Relaxed structures: PdNi2

Films of PdNi2 with (100) faces were cut to different thicknesses. Each has the bulk's composition, and bare surfaces. Indices refer to the conventional cell of the ordered crystal (Immm). On the cubic axes of the simpler crystal in which Ni and Pd aren't told apart, (100) is of the type {110}. The in-plane lattice was held at the bulk's, and all atoms relaxed.

The (100) surface of PdNi2 (Immm), 4.0 Å film, spin-polarized, relaxed in PBE (VASP):
9
Lattice="3.5729 0 0 0 7.9154 0 0 0 15.6516" pbc="T T F"
Pd 1.786 3.958 6.465
Ni 1.786 1.394 6.665
Ni 1.786 6.522 6.665
Pd 0 0 7.826
Ni 0 2.641 7.826
Ni 0 5.275 7.826
Ni 1.786 1.394 8.987
Ni 1.786 6.522 8.987
Pd 1.786 3.958 9.187

The (100) surface of PdNi2 (Immm), 5.3 Å film, spin-polarized, relaxed in PBE (VASP):
12
Lattice="3.5729 0 0 0 7.9154 0 0 0 16.9774" pbc="T T F"
Pd 1.786 3.958 6.497
Ni 1.786 1.401 6.677
Ni 1.786 6.514 6.677
Pd 0 0 7.721
Ni 0 2.622 7.848
Ni 0 5.294 7.848
Ni 1.786 1.336 9.13
Ni 1.786 6.579 9.13
Pd 1.786 3.958 9.256
Ni 0 2.556 10.3
Ni 0 5.359 10.3
Pd 0 0 10.48

The (100) surface of PdNi2 (Immm), 6.6 Å film, spin-polarized, relaxed in PBE (VASP):
15
Lattice="3.5729 0 0 0 7.9154 0 0 0 18.3032" pbc="T T F"
Pd 1.786 3.958 6.491
Ni 1.786 1.395 6.698
Ni 1.786 6.52 6.698
Pd 0 0 7.751
Ni 0 2.608 7.825
Ni 0 5.308 7.825
Ni 1.786 1.363 9.152
Pd 1.786 3.958 9.152
Ni 1.786 6.552 9.152
Ni 0 2.608 10.479
Ni 0 5.308 10.479
Pd 0 0 10.552
Ni 1.786 1.395 11.605
Ni 1.786 6.52 11.605
Pd 1.786 3.958 11.813
